Orthorhombic PbGe2S3 from first principles

PbGe2S3 was derived from SnGe2Te3 (Immm; itself made from GeTe by substitution) by replacing Sn by Pb, then replacing Te by S.

How was it computed?
VASP relaxed the cell in r2SCAN, with PBE PAW potentials (S, Ge_d, Pb_d), a 500 eV cutoff, Gaussian smearing of 0.02 eV. That geometry also served for the hybrid r2SCANh (VASP). A copy was also relaxed with PBEsol (VASP) and the machine-learned potential MACE-MPA-0.

Computing times, on virtual CPUs of a shared Intel Xeon server
Method | k-points | One run
r2SCAN (VASP) | 7×7×7 | not given
r2SCAN (GPAW) | 7×7×7 | 3.7 min on 8 CPUs
PBEsol (VASP) | 7×7×7 | not given
r2SCANh (VASP) | 4×4×4 | not given
MACE-MPA-0 | n/a | under 1 s on 1 CPU
One run is the wall time to compute the 6-atom cell from scratch, at fixed geometry with those k-points, plus any analysis of its bands, orbitals and charges, which differs between methods.

A machine-learned potential finds that this structure, once disturbed, distorts and gains at least 48 meV per atom. Spin-orbit coupling is left out of the properties listed below, though the crystal holds Pb. The formation energy's elemental references include the S8 molecule.

Where are the atoms?
Orthorhombic, Immm (No. 71), with a = 3.927 Å, b = 5.633 Å, c = 11.974 Å
Ge 4i (0, 0, 0.3328)
Pb 2a (0, 0, 0)
S 2d (0, 1/2, 0), 4j (1/2, 0, 0.1838)

Ge has 6 S at 2.65 to 2.82 Å; Pb has 6 S at 2.82 to 2.95 Å.

What is known of its stability?
At 0 K, MACE-MPA-0 finds it unstable, with imaginary vibration at the zone centre (down to 111i cm⁻¹).

What does the calculation predict?
Property | Method and value
Band gap (eV) | r2SCAN gives 0.08, r2SCANh gives 0.46, PBEsol gives 0.00
Formation energy (eV/atom) | r2SCAN gives −0.280, PBEsol gives −0.324, MACE-MPA-0 gives −0.282
Volume per atom (Å³) | r2SCAN gives 22.07, PBEsol gives 21.33, MACE-MPA-0 gives 22.59

The r2SCAN gap is so narrow that the bands may be crossed or inverted.